Relaxed structures: Hf4CuSi

In Hf4CuSi, one Hf atom in 16 was replaced by Y, Zr or Nb. All runs used one cell of 24 atoms, in which the atoms and the lattice relaxed.

Hf4CuSi (P4/mcc), relaxed in r2SCAN+D3(BJ):
{"group": "P4/mcc", "cell": {"a": 6.523, "c": 5.149}, "sites": [["Cu", "2a", 0, 0, 0.25], ["Hf", "8m", 0.1564, 0.3438, 0.5], ["Si", "2c", 0.5, 0.5, 0.25]]}

Hf4CuSi (P4/mcc), relaxed in HSE06:
{"group": "P4/mcc", "cell": {"a": 6.644, "c": 5.119}, "sites": [["Cu", "2a", 0, 0, 0.25], ["Hf", "8m", 0.1574, 0.3491, 0.5], ["Si", "2c", 0.5, 0.5, 0.25]]}

Hf4CuSi (P4/mcc), relaxed in HSEsol:
{"group": "P4/mcc", "cell": {"a": 6.586, "c": 5.065}, "sites": [["Cu", "2a", 0, 0, 0.25], ["Hf", "8m", 0.1567, 0.3485, 0.5], ["Si", "2c", 0.5, 0.5, 0.25]]}

Y substituting for Hf in Hf4CuSi (P4/mcc), 1 in 16, relaxed in r2SCAN:
24
Lattice="6.6811 -0.0511 -5.2051 0.0502 -6.5088 -5.2051 -0.0502 6.5088 -5.2051" pbc="T T T"
Cu 6.657 -0.11 -14.269
Hf 4.388 -1.013 -13.007
Hf 5.621 -2.211 -10.41
Hf 2.328 -1.082 -10.41
Hf 4.378 0.999 -10.41
Hf 5.605 4.238 -10.41
Si 3.384 -3.28 -9.105
Si 3.329 3.252 -9.094
Hf 5.561 2.201 -7.851
Hf 5.611 -4.308 -7.764
Hf 1.109 -2.224 -7.834
Hf 4.388 -1.013 -7.813
Hf 2.313 0.963 -7.778
Hf 1.059 4.285 -7.782
Cu 6.657 -0.11 -6.551
Si 3.379 -3.257 -6.521
Cu 0.011 0.012 -6.504
Si 3.334 3.229 -6.51
Y 1.02 -4.348 -5.205
Hf 2.321 -1.026 -5.205
Hf 4.358 0.987 -5.205
Hf 1.038 2.228 -5.205
Cu 0.011 0.012 -3.906
Hf 2.313 0.963 -2.632

Y substituting for Hf in Hf4CuSi (P4/mcc), 1 in 16, relaxed in PBEsol:
24
Lattice="6.6191 -0.0164 -5.1254 0.016 -6.502 -5.1254 -0.016 6.502 -5.1254" pbc="T T T"
Cu 6.596 -0.064 -14.061
Hf 4.34 -1.007 -12.804
Hf 5.546 2.228 -12.769
Hf 5.552 -2.192 -10.251
Hf 2.303 -1.056 -10.251
Hf 4.337 1.006 -10.251
Hf 5.574 4.26 -10.251
Si 3.335 -3.262 -8.967
Si 3.315 3.264 -8.958
Hf 1.065 -2.22 -7.713
Hf 4.34 -1.007 -7.697
Hf 2.297 0.989 -7.658
Hf 5.546 2.228 -7.733
Hf 1.049 4.282 -7.663
Si 3.331 -3.238 -6.418
Cu 6.596 -0.064 -6.441
Cu 0.011 0.009 -6.402
Si 3.319 3.24 -6.41
Y 0.993 -4.318 -5.125
Hf 2.295 -1.006 -5.125
Hf 4.322 0.998 -5.125
Hf 1.043 2.239 -5.125
Cu 0.011 0.009 -3.849
Hf 2.297 0.989 -2.592

Y substituting for Hf in Hf4CuSi (P4/mcc), 1 in 16, relaxed in HSE06:
24
Lattice="6.8022 -0.1161 -5.1914 0.1143 -6.5186 -5.1914 -0.1143 6.5186 -5.1914" pbc="T T T"
Cu 6.779 -0.181 -14.214
Hf 4.448 -1.03 -12.985
Hf 5.753 -2.257 -10.383
Hf 2.409 -1.117 -10.383
Hf 4.414 0.968 -10.383
Hf 5.671 4.188 -10.383
Si 3.477 -3.313 -9.084
Si 3.351 3.217 -9.076
Hf 1.187 -2.257 -7.816
Hf 4.448 -1.03 -7.781
Hf 5.601 2.18 -7.83
Hf 1.073 4.262 -7.759
Hf 5.715 -4.338 -7.744
Hf 2.383 0.909 -7.75
Cu 6.779 -0.181 -6.552
Si 3.465 -3.302 -6.498
Cu 0.014 0.02 -6.505
Si 3.363 3.206 -6.491
Y 1.071 -4.387 -5.191
Hf 2.396 -1.077 -5.191
Hf 4.408 0.972 -5.191
Hf 1.024 2.226 -5.191
Cu 0.014 0.02 -3.878
Hf 2.383 0.909 -2.633

Zr substituting for Hf in Hf4CuSi (P4/mcc), 1 in 16, relaxed in r2SCAN:
24
Lattice="6.5695 0.0085 -5.1788 -0.0085 -6.5513 -5.1788 0.0085 6.5513 -5.1788" pbc="T T T"
Cu 6.563 0 -14.238
Hf 4.309 -1.02 -12.942
Hf 5.54 2.254 -12.938
Hf 5.54 -2.25 -10.358
Hf 2.262 -1.026 -10.358
Hf 4.312 1.029 -10.358
Hf 5.546 4.307 -10.358
Si 3.284 -3.274 -9.063
Si 3.291 3.287 -9.061
Hf 2.251 -5.521 -7.764
Hf 1.027 -2.245 -7.779
Hf 4.309 -1.02 -7.773
Hf 2.26 1.031 -7.772
Hf 5.54 2.254 -7.778
Hf 1.036 4.306 -7.757
Si 3.283 -3.264 -6.475
Cu 0.002 -0.001 -6.474
Cu 6.563 0 -6.477
Si 3.292 3.277 -6.473
Zr 1.018 -4.287 -5.179
Hf 2.26 -1.013 -5.179
Hf 4.31 1.024 -5.179
Hf 1.038 2.251 -5.179
Cu 0.002 -0.001 -3.883

Zr substituting for Hf in Hf4CuSi (P4/mcc), 1 in 16, relaxed in PBEsol:
24
Lattice="6.5368 0.0059 -5.1002 -0.0059 -6.5243 -5.1002 0.0059 6.5243 -5.1002" pbc="T T T"
Cu 6.531 0 -14.023
Hf 4.285 -1.015 -12.746
Hf 5.514 2.246 -12.742
Hf 5.517 -2.245 -10.2
Hf 2.253 -1.019 -10.2
Hf 4.287 1.021 -10.2
Hf 5.521 4.286 -10.2
Si 3.268 -3.262 -8.926
Si 3.273 3.272 -8.924
Hf 1.02 -2.24 -7.66
Hf 4.285 -1.015 -7.655
Hf 2.251 1.022 -7.654
Hf 5.514 2.246 -7.658
Hf 2.245 -5.502 -7.646
Hf 1.026 4.285 -7.64
Si 3.267 -3.253 -6.376
Cu 0.001 -0.001 -6.376
Cu 6.531 0 -6.377
Si 3.274 3.262 -6.374
Zr 1.013 -4.267 -5.1
Hf 2.25 -1.01 -5.1
Hf 4.285 1.016 -5.1
Hf 1.026 2.244 -5.1
Cu 0.001 -0.001 -3.824

Zr substituting for Hf in Hf4CuSi (P4/mcc), 1 in 16, relaxed in HSE06:
24
Lattice="6.6612 0.004 -5.1201 -0.0041 -6.6353 -5.1201 0.0041 6.6353 -5.1201" pbc="T T T"
Cu 6.656 -0.001 -14.078
Hf 5.616 -2.318 -10.24
Hf 2.332 -1.045 -10.24
Hf 4.332 1.045 -10.24
Hf 5.615 4.326 -10.24
Si 3.332 -3.318 -8.961
Si 3.331 3.325 -8.961
Hf 2.324 -5.589 -7.675
Hf 5.605 -4.318 -7.671
Hf 1.05 -2.311 -7.692
Hf 4.332 -1.041 -7.684
Hf 2.328 1.046 -7.685
Hf 5.609 2.317 -7.69
Hf 1.054 4.324 -7.668
Hf 4.336 5.594 -7.676
Si 3.327 -3.31 -6.4
Cu 0.002 -0.002 -6.403
Cu 6.656 -0.001 -6.402
Si 3.336 3.317 -6.399
Zr 1.044 -4.31 -5.12
Hf 2.326 -1.034 -5.12
Hf 4.336 1.041 -5.12
Hf 1.054 2.312 -5.12
Cu 0.002 -0.002 -3.838

Nb substituting for Hf in Hf4CuSi (P4/mcc), 1 in 16, relaxed in r2SCAN:
24
Lattice="6.4987 0.0083 -5.1569 -0.0083 -6.5726 -5.1569 0.0083 6.5726 -5.1569" pbc="T T T"
Hf 5.496 2.251 -12.903
Cu 6.496 -0.003 -11.611
Hf 5.522 -2.314 -10.314
Hf 2.231 -1.02 -10.314
Hf 4.267 1.036 -10.314
Hf 5.491 4.331 -10.314
Si 3.243 -3.289 -9.026
Cu 0.005 0.029 -9.047
Cu 6.496 -0.003 -9.016
Si 3.242 3.288 -9.037
Hf 2.216 1.048 -7.769
Hf 2.208 -5.524 -7.702
Hf 1.005 -2.261 -7.743
Hf 4.262 -1.032 -7.738
Hf 5.496 2.251 -7.725
Hf 1.013 4.312 -7.728
Hf 4.271 5.54 -7.733
Si 3.234 -3.285 -6.434
Si 3.251 3.284 -6.444
Nb 1.041 -4.245 -5.157
Hf 2.22 -1.033 -5.157
Hf 4.265 1.032 -5.157
Hf 1.014 2.252 -5.157
Cu 0.005 0.029 -1.267

Nb substituting for Hf in Hf4CuSi (P4/mcc), 1 in 16, relaxed in PBEsol:
24
Lattice="6.4745 0.0039 -5.0893 -0.0038 -6.53 -5.0893 0.0038 6.53 -5.0893" pbc="T T T"
Hf 5.474 2.233 -12.734
Cu 6.47 -0.008 -11.457
Hf 5.507 -2.303 -10.179
Hf 2.225 -1.01 -10.179
Hf 4.247 1.023 -10.179
Hf 5.471 4.299 -10.179
Si 3.233 -3.268 -8.908
Cu 0.007 0.028 -8.926
Cu 6.47 -0.008 -8.9
Si 3.228 3.264 -8.917
Hf 2.208 1.035 -7.664
Hf 2.204 -5.495 -7.604
Hf 1.004 -2.247 -7.642
Hf 4.246 -1.022 -7.634
Hf 5.474 2.233 -7.623
Hf 1.008 4.283 -7.626
Hf 4.249 5.508 -7.634
Si 3.224 -3.266 -6.351
Si 3.237 3.262 -6.36
Nb 1.039 -4.224 -5.089
Hf 2.215 -1.026 -5.089
Hf 4.246 1.019 -5.089
Hf 1.005 2.238 -5.089
Cu 0.007 0.028 -1.253

Nb substituting for Hf in Hf4CuSi (P4/mcc), 1 in 16, relaxed in r2SCAN+D3(BJ):
24
Lattice="6.4673 0.0104 -5.1299 -0.0104 -6.5407 -5.1299 0.0104 6.5407 -5.1299" pbc="T T T"
Hf 5.472 2.242 -12.836
Cu 6.465 -0.001 -11.55
Hf 5.493 -2.301 -10.26
Hf 2.221 -1.012 -10.26
Hf 4.245 1.03 -10.26
Hf 5.466 4.309 -10.26
Si 3.225 -3.271 -8.979
Cu 0.006 0.028 -8.999
Cu 6.465 -0.001 -8.97
Si 3.228 3.273 -8.989
Hf 2.196 -5.497 -7.664
Hf 0.998 -2.249 -7.703
Hf 4.241 -1.026 -7.697
Hf 2.207 1.043 -7.726
Hf 5.472 2.242 -7.684
Hf 1.008 4.292 -7.687
Hf 4.251 5.514 -7.693
Si 3.218 -3.268 -6.401
Si 3.236 3.269 -6.411
Nb 1.034 -4.224 -5.13
Hf 2.21 -1.026 -5.13
Hf 4.245 1.028 -5.13
Hf 1.009 2.243 -5.13
Cu 0.006 0.028 -1.261

Nb substituting for Hf in Hf4CuSi (P4/mcc), 1 in 16, relaxed in HSE06:
24
Lattice="6.4962 0.0196 -5.1578 -0.0196 -6.6727 -5.1578 0.0196 6.6727 -5.1578" pbc="T T T"
Cu 6.494 0.007 -11.616
Hf 5.517 -2.369 -10.316
Hf 2.24 -1.041 -10.316
Hf 4.261 1.072 -10.316
Hf 5.493 4.389 -10.316
Cu 0.008 0.037 -9.051
Si 3.236 -3.336 -9.027
Cu 6.494 0.007 -9.015
Si 3.245 3.342 -9.039
Hf 2.231 1.086 -7.774
Hf 2.211 -5.587 -7.7
Hf 5.489 -4.354 -7.749
Hf 0.994 -2.321 -7.741
Hf 4.24 -1.06 -7.743
Hf 5.509 2.319 -7.724
Hf 1.013 4.351 -7.732
Hf 4.259 5.612 -7.73
Si 3.226 -3.331 -6.434
Si 3.255 3.336 -6.446
Nb 1.042 -4.275 -5.158
Hf 2.224 -1.062 -5.158
Hf 4.25 1.06 -5.158
Hf 1.017 2.316 -5.158
Cu 0.008 0.037 -1.265

Nb substituting for Hf in Hf4CuSi (P4/mcc), 1 in 16, relaxed in HSEsol:
24
Lattice="6.4486 0.0167 -5.113 -0.0167 -6.5982 -5.113 0.0167 6.5982 -5.113" pbc="T T T"
Hf 5.469 2.286 -12.796
Cu 6.445 0.003 -11.515
Hf 5.48 -2.341 -10.226
Hf 2.22 -1.023 -10.226
Hf 4.23 1.052 -10.226
Hf 5.454 4.34 -10.226
Cu 0.008 0.036 -8.972
Si 3.22 3.303 -8.959
Si 3.213 -3.299 -8.949
Cu 6.445 0.003 -8.937
Hf 0.986 -2.292 -7.675
Hf 4.211 -1.042 -7.674
Hf 2.213 1.064 -7.702
Hf 5.469 2.286 -7.656
Hf 1.003 4.307 -7.665
Hf 4.228 5.556 -7.665
Hf 2.197 -5.534 -7.637
Si 3.204 -3.295 -6.38
Si 3.23 3.3 -6.39
Nb 1.033 -4.235 -5.113
Hf 2.207 -1.044 -5.113
Hf 4.221 1.042 -5.113
Hf 1.005 2.286 -5.113
Cu 0.008 0.036 -1.254
